Relaxed structures: ScInGa2O6

Biaxial strain was applied to ScInGa2O6 in the (10-10) plane. Positive strain is tensile. The atoms and the rest of the lattice relaxed, so that the only stress is the imposed one.

ScInGa2O6 (P-3m1), relaxed in PBE (CP2K):
{"group": "P-3m1", "cell": {"a": 3.36, "c": 12.041}, "sites": [["Ga", "2d", "1/3", "2/3", 0.2558], ["In", "1a", 0, 0, 0], ["O", "2c", 0, 0, 0.2579], ["O", "2d", "1/3", "2/3", 0.0898], ["O", "2d", "1/3", "2/3", 0.4197], ["Sc", "1b", 0, 0, 0.5]]}

ScInGa2O6 (P-3m1), -1% biaxial strain in the (10-10) plane, relaxed in PBEsol (VASP):
{"group": "C2/m", "cell": {"a": 5.794, "b": 3.278, "c": 11.764, "beta": 90.0}, "sites": [["Ga", "4i", 0.1647, 0.5, 0.2552], ["In", "2a", 0, 0, 0], ["O", "4i", 0.0044, 0, 0.743], ["O", "4i", 0.1675, 0.5, 0.4191], ["O", "4i", 0.168, 0.5, 0.0893], ["Sc", "2c", 0, 0, 0.5]]}

ScInGa2O6 (P-3m1), -1% biaxial strain in the (10-10) plane, relaxed in PBE (CP2K):
{"group": "C2/m", "cell": {"a": 5.877, "b": 3.327, "c": 11.921, "beta": 90.01}, "sites": [["Ga", "4i", 0.1647, 0.5, 0.7445], ["In", "2a", 0, 0, 0], ["O", "4i", 0.0043, 0, 0.2578], ["O", "4i", 0.1672, 0.5, 0.5801], ["O", "4i", 0.1678, 0.5, 0.9107], ["Sc", "2c", 0, 0, 0.5]]}

ScInGa2O6 (P-3m1), -2% biaxial strain in the (10-10) plane, relaxed in PBEsol (VASP):
{"group": "C2/m", "cell": {"a": 5.854, "b": 3.245, "c": 11.645, "beta": 90.0}, "sites": [["Ga", "4i", 0.1631, 0.5, 0.7448], ["In", "2a", 0, 0, 0], ["O", "4i", 0.0084, 0, 0.2572], ["O", "4i", 0.1684, 0.5, 0.5805], ["O", "4i", 0.1694, 0.5, 0.911], ["Sc", "2c", 0, 0, 0.5]]}

ScInGa2O6 (P-3m1), -2% biaxial strain in the (10-10) plane, relaxed in PBE (CP2K):
{"group": "C2/m", "cell": {"a": 5.937, "b": 3.293, "c": 11.8, "beta": 90.02}, "sites": [["Ga", "4i", 0.1624, 0.5, 0.7445], ["In", "2a", 0, 0, 0], ["O", "4i", 0.0088, 0, 0.2579], ["O", "4i", 0.1677, 0.5, 0.5798], ["O", "4i", 0.169, 0.5, 0.911], ["Sc", "2c", 0, 0, 0.5]]}

ScInGa2O6 (P-3m1), -3% biaxial strain in the (10-10) plane, relaxed in PBEsol (VASP):
{"group": "C2/m", "cell": {"a": 5.916, "b": 3.212, "c": 11.526, "beta": 90.01}, "sites": [["Ga", "4i", 0.1614, 0.5, 0.7447], ["In", "2a", 0, 0, 0], ["O", "4i", 0.0124, 0, 0.2574], ["O", "4i", 0.1693, 0.5, 0.5801], ["O", "4i", 0.1707, 0.5, 0.9113], ["Sc", "2c", 0, 0, 0.5]]}

ScInGa2O6 (P-3m1), -3% biaxial strain in the (10-10) plane, relaxed in PBE (CP2K):
{"group": "C2/m", "cell": {"a": 5.999, "b": 3.259, "c": 11.68, "beta": 90.03}, "sites": [["Ga", "4i", 0.1606, 0.5, 0.7444], ["In", "2a", 0, 0, 0], ["O", "4i", 0.0128, 0, 0.2582], ["O", "4i", 0.1683, 0.5, 0.5794], ["O", "4i", 0.1702, 0.5, 0.9112], ["Sc", "2c", 0, 0, 0.5]]}

ScInGa2O6 (P-3m1), -3% biaxial strain in the (10-10) plane, other dimensions held, relaxed in PBEsol (VASP):
{"group": "C2/m", "cell": {"a": 5.736, "b": 3.212, "c": 11.526, "beta": 90.0}, "sites": [["Ga", "4i", 0.1643, 0.5, 0.2552], ["In", "2a", 0, 0, 0], ["O", "4i", 0.0064, 0, 0.7431], ["O", "4i", 0.1685, 0.5, 0.4193], ["O", "4i", 0.1693, 0.5, 0.0894], ["Sc", "2c", 0, 0, 0.5]]}

ScInGa2O6 (P-3m1), -3% biaxial strain in the (10-10) plane, other dimensions held, relaxed in PBE (CP2K):
{"group": "C2/m", "cell": {"a": 5.82, "b": 3.259, "c": 11.68, "beta": 90.0}, "sites": [["Ga", "4i", 0.1642, 0.5, 0.2554], ["In", "2a", 0, 0, 0], ["O", "4i", 0.0064, 0, 0.7424], ["O", "4i", 0.168, 0.5, 0.42], ["O", "4i", 0.1691, 0.5, 0.0894], ["Sc", "2c", 0, 0, 0.5]]}
